Relaxed structures: CoNi3

Films of CoNi3 with (0001) faces were cut to different thicknesses. Each has the bulk's composition, and bare surfaces. The in-plane lattice was held at the bulk's, and all atoms relaxed.

The (0001) surface of CoNi3 (P63/mmc), 4.0 Å film, spin-polarized, relaxed in PBEsol (VASP):
8
Lattice="4.9018 0 0 -2.4509 4.2451 0 0 0 14.9999" pbc="T T F"
Ni 1.233 0.712 6.522
Ni 3.669 0.712 6.522
Ni 2.451 2.821 6.522
Co 0 2.83 6.561
Co 2.451 1.415 8.439
Ni 0 1.424 8.478
Ni -1.218 3.533 8.478
Ni 1.218 3.533 8.478

The (0001) surface of CoNi3 (P63/mmc), 6.0 Å film, spin-polarized, relaxed in PBEsol (VASP):
12
Lattice="4.9018 0 0 -2.4509 4.2451 0 0 0 16.9998" pbc="T T F"
Ni 1.238 0.715 6.526
Ni 3.664 0.715 6.526
Co 0 2.83 6.549
Ni 2.451 2.815 6.526
Ni 0 1.415 8.5
Co 2.451 1.415 8.5
Ni -1.226 3.538 8.5
Ni 1.226 3.538 8.5
Ni 1.238 0.715 10.473
Ni 3.664 0.715 10.473
Co 0 2.83 10.451
Ni 2.451 2.815 10.473

The (0001) surface of CoNi3 (P63/mmc), 8.0 Å film, spin-polarized, relaxed in PBEsol (VASP):
16
Lattice="4.9018 0 0 -2.4509 4.2451 0 0 0 18.9997" pbc="T T F"
Ni 1.237 0.714 6.531
Ni 3.665 0.714 6.531
Co 0 2.83 6.543
Ni 2.451 2.817 6.531
Ni 0 1.419 8.506
Co 2.451 1.415 8.483
Ni -1.222 3.535 8.506
Ni 1.222 3.535 8.506
Ni 1.229 0.71 10.494
Ni 3.673 0.71 10.494
Co 0 2.83 10.516
Ni 2.451 2.826 10.494
Ni 0 1.428 12.468
Co 2.451 1.415 12.457
Ni -1.214 3.531 12.468
Ni 1.214 3.531 12.468
